Relaxed structures: Cs2ScInF6

Films of Cs2ScInF6 with (110) faces were cut to different thicknesses. Each has the bulk's composition, and bare surfaces. Indices refer to the conventional cell of the ordered crystal (Fm-3m). The in-plane lattice was held at the bulk's, and all atoms relaxed.

Cs2ScInF6 (Fm-3m), relaxed in PBE (GPAW):
{"group": "Fm-3m", "cell": {"a": 9.462}, "sites": [["Cs", "8c", 0.25, 0.25, 0.25], ["F", "24e", 0, 0, 0.2157], ["In", "4b", 0, 0, 0.5], ["Sc", "4a", 0, 0, 0]]}

The (110) surface of Cs2ScInF6 (Fm-3m), 6.7 Å film, relaxed in PBE (GPAW):
20
Lattice="6.6907 0 0 0 9.4621 0 0 0 19.2315" pbc="T T F"
F 1.836 4.731 7.102
F 4.855 4.731 7.102
Cs 0 2.544 7.785
Cs 0 6.918 7.785
In 3.345 0 7.856
Sc 3.345 4.731 8.364
F 3.345 2.68 8.488
F 3.345 6.782 8.488
F 1.479 0 9.294
F 5.212 0 9.294
F 1.867 4.731 9.937
F 4.824 4.731 9.937
F 0 2.051 10.743
F 0 7.411 10.743
Sc 0 0 10.867
Cs 3.345 2.187 11.446
In 0 4.731 11.375
Cs 3.345 7.275 11.446
F 1.51 0 12.13
F 5.181 0 12.13

The (110) surface of Cs2ScInF6 (Fm-3m), 10.0 Å film, relaxed in PBE (GPAW):
30
Lattice="6.6907 0 0 0 9.4621 0 0 0 22.5768" pbc="T T F"
F 1.802 4.731 6.741
F 4.889 4.731 6.741
Cs 0 2.668 7.837
Cs 0 6.794 7.837
Sc 3.345 4.731 7.98
In 3.345 0 8.159
F 3.345 2.653 8.162
F 3.345 6.809 8.162
F 1.918 4.731 9.506
F 4.773 4.731 9.506
F 1.492 0 9.828
F 5.199 0 9.828
Sc 0 0 11.288
F 0 2.002 11.288
Cs 3.345 2.526 11.288
In 0 4.731 11.288
Cs 3.345 6.936 11.288
F 0 7.46 11.288
F 1.492 0 12.749
F 5.199 0 12.749
F 1.918 4.731 13.071
F 4.773 4.731 13.071
In 3.345 0 14.417
F 3.345 2.653 14.414
F 3.345 6.809 14.414
Sc 3.345 4.731 14.597
Cs 0 2.668 14.74
Cs 0 6.794 14.74
F 1.802 4.731 15.836
F 4.889 4.731 15.836

The (110) surface of Cs2ScInF6 (Fm-3m), 13.4 Å film, relaxed in PBE (GPAW):
40
Lattice="6.6907 0 0 0 9.4621 0 0 0 25.9221" pbc="T T F"
F 1.822 4.731 6.896
F 4.868 4.731 6.896
Cs 0 2.601 7.795
Cs 0 6.861 7.795
In 3.345 0 7.925
Sc 3.345 4.731 8.15
F 3.345 2.669 8.315
F 3.345 6.793 8.315
F 1.514 0 9.475
F 5.177 0 9.475
F 1.895 4.731 9.698
F 4.796 4.731 9.698
F 0 2.032 10.884
F 0 7.43 10.884
Sc 0 0 10.955
In 0 4.731 11.278
Cs 3.345 2.388 11.369
Cs 3.345 7.074 11.369
F 1.425 0 12.357
F 5.266 0 12.357
F 1.921 4.731 13.565
F 4.77 4.731 13.565
In 3.345 0 14.644
Cs 0 2.343 14.553
Cs 0 7.119 14.553
F 3.345 2.699 15.038
Sc 3.345 4.731 14.967
F 3.345 6.763 15.038
F 1.45 0 16.224
F 5.24 0 16.224
F 1.831 4.731 16.447
F 4.859 4.731 16.447
F 0 2.062 17.607
F 0 7.4 17.607
Sc 0 0 17.772
In 0 4.731 17.997
Cs 3.345 2.13 18.127
Cs 3.345 7.332 18.127
F 1.523 0 19.026
F 5.168 0 19.026
